Relaxed structures: WNiSi

Hydrostatic pressure was applied to WNiSi. The atoms and the lattice relaxed at each pressure.

WNiSi (Amm2), at 3 GPa, relaxed in PBEsol (VASP):
{"group": "Amm2", "cell": {"a": 7.574, "b": 4.779, "c": 7.991}, "sites": [["Ni", "2a", 0, 0, 0.8477], ["Ni", "2b", 0.5, 0, 0.1666], ["Ni", "4e", 0.5, 0.242, 0.4098], ["Si", "4c", 0.2691, 0, 0.9917], ["Si", "4d", 0, 0.2446, 0.5955], ["W", "4c", 0.1874, 0, 0.336], ["W", "4c", 0.3096, 0, 0.66]]}

WNiSi (Amm2), at 6 GPa, relaxed in PBEsol (VASP):
{"group": "Amm2", "cell": {"a": 7.549, "b": 4.761, "c": 7.965}, "sites": [["Ni", "2a", 0, 0, 0.8472], ["Ni", "2b", 0.5, 0, 0.1667], ["Ni", "4e", 0.5, 0.2422, 0.4099], ["Si", "4c", 0.2687, 0, 0.992], ["Si", "4d", 0, 0.2446, 0.5952], ["W", "4c", 0.1874, 0, 0.3358], ["W", "4c", 0.3098, 0, 0.6602]]}

WNiSi (Amm2), at 12 GPa, relaxed in PBEsol (VASP):
{"group": "Amm2", "cell": {"a": 7.503, "b": 4.727, "c": 7.917}, "sites": [["Ni", "2a", 0, 0, 0.8463], ["Ni", "2b", 0.5, 0, 0.167], ["Ni", "4e", 0.5, 0.2424, 0.4102], ["Si", "4c", 0.268, 0, 0.9925], ["Si", "4d", 0, 0.2447, 0.5947], ["W", "4c", 0.1874, 0, 0.3356], ["W", "4c", 0.3102, 0, 0.6605]]}
